Relaxed structures: C10F8

A uniaxial stress strained C10F8 along [010]. Positive strain is tensile. The atoms and the rest of the lattice relaxed, so that the only stress is the imposed one.

C10F8 (P21/c), relaxed in rVV10:
{"group": "P2_1/c", "cell": {"a": 9.186, "b": 6.053, "c": 8.704, "beta": 116.95}, "sites": [["C", "4e", 0.0273, 0.6061, 0.4849], ["C", "4e", 0.0879, 0.2425, 0.1458], ["C", "4e", 0.1933, 0.6651, 0.5858], ["C", "4e", 0.2473, 0.1776, 0.2446], ["C", "4e", 0.3008, 0.529, 0.7142], ["F", "4e", 0.0425, 0.0573, 0.6798], ["F", "4e", 0.2517, 0.6417, 0.0574], ["F", "4e", 0.3524, 0.1907, 0.871], ["F", "4e", 0.4566, 0.5909, 0.811]]}

C10F8 (P21/c), relaxed in HSE06+D3(BJ):
{"group": "P2_1/c", "cell": {"a": 9.421, "b": 6.159, "c": 9.013, "beta": 118.37}, "sites": [["C", "4e", 0.0271, 0.6021, 0.4854], ["C", "4e", 0.0849, 0.2361, 0.1437], ["C", "4e", 0.1904, 0.6592, 0.586], ["C", "4e", 0.2417, 0.1743, 0.2404], ["C", "4e", 0.2951, 0.5257, 0.7112], ["F", "4e", 0.04, 0.0733, 0.676], ["F", "4e", 0.2469, 0.6552, 0.0608], ["F", "4e", 0.3441, 0.1992, 0.8624], ["F", "4e", 0.447, 0.5822, 0.8055]]}

C10F8 (P21/c), +0.8% uniaxial strain along [010], relaxed in rVV10:
{"group": "P2_1/c", "cell": {"a": 9.106, "b": 6.099, "c": 8.674, "beta": 116.33}, "sites": [["C", "4e", 0.0276, 0.6057, 0.4854], ["C", "4e", 0.0871, 0.2414, 0.1448], ["C", "4e", 0.1937, 0.6647, 0.5868], ["C", "4e", 0.2465, 0.1763, 0.2443], ["C", "4e", 0.3005, 0.5294, 0.7149], ["F", "4e", 0.041, 0.0595, 0.678], ["F", "4e", 0.2529, 0.643, 0.0593], ["F", "4e", 0.3509, 0.1931, 0.8707], ["F", "4e", 0.4564, 0.5913, 0.8122]]}

C10F8 (P21/c), +0.8% uniaxial strain along [010], relaxed in r2SCAN+D3(BJ):
{"group": "P2_1/c", "cell": {"a": 8.875, "b": 6.173, "c": 8.695, "beta": 114.77}, "sites": [["C", "4e", 0.0288, 0.6045, 0.4876], ["C", "4e", 0.0822, 0.2388, 0.1408], ["C", "4e", 0.1939, 0.6636, 0.5914], ["C", "4e", 0.2407, 0.1741, 0.2419], ["C", "4e", 0.2972, 0.5295, 0.717], ["F", "4e", 0.0334, 0.0669, 0.6702], ["F", "4e", 0.2552, 0.6475, 0.0691], ["F", "4e", 0.3412, 0.1986, 0.8652], ["F", "4e", 0.4508, 0.5903, 0.8157]]}

C10F8 (P21/c), +0.8% uniaxial strain along [010], relaxed in HSE06+D3(BJ):
{"group": "P2_1/c", "cell": {"a": 9.315, "b": 6.192, "c": 9.012, "beta": 117.71}, "sites": [["C", "4e", 0.0274, 0.6018, 0.4857], ["C", "4e", 0.0842, 0.2344, 0.1433], ["C", "4e", 0.1908, 0.6598, 0.5866], ["C", "4e", 0.241, 0.1717, 0.2405], ["C", "4e", 0.295, 0.5277, 0.7118], ["F", "4e", 0.0387, 0.0756, 0.6751], ["F", "4e", 0.248, 0.6552, 0.0619], ["F", "4e", 0.3429, 0.2032, 0.8624], ["F", "4e", 0.4469, 0.5852, 0.8066]]}

C10F8 (P21/c), +1.6% uniaxial strain along [010], relaxed in rVV10:
{"group": "P2_1/c", "cell": {"a": 9.048, "b": 6.147, "c": 8.621, "beta": 115.84}, "sites": [["C", "4e", 0.0281, 0.6051, 0.4863], ["C", "4e", 0.0856, 0.241, 0.1436], ["C", "4e", 0.1943, 0.663, 0.5889], ["C", "4e", 0.2451, 0.1772, 0.2442], ["C", "4e", 0.3002, 0.5274, 0.7164], ["F", "4e", 0.0382, 0.0612, 0.6757], ["F", "4e", 0.2547, 0.6457, 0.063], ["F", "4e", 0.3486, 0.192, 0.8701], ["F", "4e", 0.4562, 0.5883, 0.8147]]}

C10F8 (P21/c), +1.6% uniaxial strain along [010], relaxed in r2SCAN+D3(BJ):
{"group": "P2_1/c", "cell": {"a": 8.812, "b": 6.222, "c": 8.669, "beta": 114.31}, "sites": [["C", "4e", 0.0291, 0.6039, 0.4881], ["C", "4e", 0.0813, 0.2377, 0.1399], ["C", "4e", 0.1943, 0.6625, 0.5926], ["C", "4e", 0.2398, 0.1735, 0.2418], ["C", "4e", 0.297, 0.5289, 0.7178], ["F", "4e", 0.0318, 0.0692, 0.6685], ["F", "4e", 0.2563, 0.6496, 0.0714], ["F", "4e", 0.3397, 0.1997, 0.8648], ["F", "4e", 0.4506, 0.5892, 0.8172]]}

C10F8 (P21/c), +1.6% uniaxial strain along [010], relaxed in HSE06+D3(BJ):
{"group": "P2_1/c", "cell": {"a": 9.26, "b": 6.241, "c": 8.986, "beta": 117.24}, "sites": [["C", "4e", 0.0284, 0.6012, 0.487], ["C", "4e", 0.0813, 0.2346, 0.1413], ["C", "4e", 0.1918, 0.6573, 0.5897], ["C", "4e", 0.2382, 0.1741, 0.2401], ["C", "4e", 0.2942, 0.5242, 0.7139], ["F", "4e", 0.0337, 0.0767, 0.671], ["F", "4e", 0.2509, 0.6587, 0.0676], ["F", "4e", 0.3383, 0.2001, 0.8614], ["F", "4e", 0.4461, 0.5798, 0.8102]]}

C10F8 (P21/c), +2.4% uniaxial strain along [010], relaxed in rVV10:
{"group": "P2_1/c", "cell": {"a": 8.994, "b": 6.196, "c": 8.586, "beta": 115.42}, "sites": [["C", "4e", 0.0284, 0.6046, 0.4868], ["C", "4e", 0.0848, 0.2399, 0.1429], ["C", "4e", 0.1947, 0.6619, 0.59], ["C", "4e", 0.2444, 0.1767, 0.244], ["C", "4e", 0.3001, 0.5268, 0.7172], ["F", "4e", 0.0368, 0.0635, 0.6742], ["F", "4e", 0.2556, 0.6478, 0.0652], ["F", "4e", 0.3474, 0.1931, 0.8697], ["F", "4e", 0.4561, 0.5871, 0.816]]}

C10F8 (P21/c), +2.4% uniaxial strain along [010], relaxed in r2SCAN+D3(BJ):
{"group": "P2_1/c", "cell": {"a": 8.773, "b": 6.271, "c": 8.632, "beta": 114.02}, "sites": [["C", "4e", 0.0293, 0.6033, 0.4884], ["C", "4e", 0.0809, 0.2365, 0.1395], ["C", "4e", 0.1946, 0.6613, 0.5934], ["C", "4e", 0.2396, 0.173, 0.2417], ["C", "4e", 0.297, 0.5282, 0.7185], ["F", "4e", 0.031, 0.0716, 0.6675], ["F", "4e", 0.2569, 0.6519, 0.073], ["F", "4e", 0.3392, 0.2008, 0.8647], ["F", "4e", 0.4508, 0.5879, 0.8183]]}

C10F8 (P21/c), +2.4% uniaxial strain along [010], relaxed in HSE06+D3(BJ):
{"group": "P2_1/c", "cell": {"a": 9.193, "b": 6.29, "c": 8.958, "beta": 116.78}, "sites": [["C", "4e", 0.0287, 0.6007, 0.4874], ["C", "4e", 0.0805, 0.2334, 0.1406], ["C", "4e", 0.1923, 0.6565, 0.5908], ["C", "4e", 0.2375, 0.1731, 0.24], ["C", "4e", 0.2941, 0.5242, 0.7148], ["F", "4e", 0.0322, 0.0791, 0.6696], ["F", "4e", 0.252, 0.6605, 0.0696], ["F", "4e", 0.3371, 0.2019, 0.8612], ["F", "4e", 0.4461, 0.5796, 0.8118]]}

C10F8 (P21/c), +2.4% uniaxial strain along [010], other dimensions held, relaxed in rVV10:
{"group": "P2_1/c", "cell": {"a": 9.186, "b": 6.196, "c": 8.708, "beta": 116.97}, "sites": [["C", "4e", 0.0275, 0.6041, 0.4858], ["C", "4e", 0.0871, 0.2387, 0.1444], ["C", "4e", 0.1935, 0.6614, 0.5881], ["C", "4e", 0.2466, 0.1757, 0.244], ["C", "4e", 0.3005, 0.5267, 0.7154], ["F", "4e", 0.0412, 0.0654, 0.6773], ["F", "4e", 0.2522, 0.6488, 0.062], ["F", "4e", 0.3515, 0.1945, 0.8696], ["F", "4e", 0.4565, 0.5863, 0.8128]]}

C10F8 (P21/c), +2.4% uniaxial strain along [010], other dimensions held, relaxed in r2SCAN+D3(BJ):
{"group": "P2_1/c", "cell": {"a": 8.91, "b": 6.271, "c": 8.744, "beta": 115.04}, "sites": [["C", "4e", 0.0286, 0.603, 0.4878], ["C", "4e", 0.0823, 0.2352, 0.1405], ["C", "4e", 0.1933, 0.6617, 0.592], ["C", "4e", 0.2406, 0.1712, 0.2416], ["C", "4e", 0.2967, 0.5294, 0.717], ["F", "4e", 0.034, 0.0734, 0.6697], ["F", "4e", 0.254, 0.6517, 0.0707], ["F", "4e", 0.3414, 0.2034, 0.8644], ["F", "4e", 0.4502, 0.5892, 0.8158]]}

C10F8 (P21/c), +2.4% uniaxial strain along [010], other dimensions held, relaxed in HSE06+D3(BJ):
{"group": "P2_1/c", "cell": {"a": 9.372, "b": 6.29, "c": 8.996, "beta": 117.35}, "sites": [["C", "4e", 0.0269, 0.0999, 0.0412], ["C", "4e", 0.0857, 0.7333, 0.4424], ["C", "4e", 0.1904, 0.1538, 0.1036], ["C", "4e", 0.2429, 0.675, 0.5026], ["C", "4e", 0.2959, 0.0207, 0.0844], ["F", "4e", 0.0413, 0.5803, 0.8657], ["F", "4e", 0.2463, 0.1644, 0.6839], ["F", "4e", 0.3462, 0.6992, 0.9841], ["F", "4e", 0.4481, 0.0734, 0.1423]]}
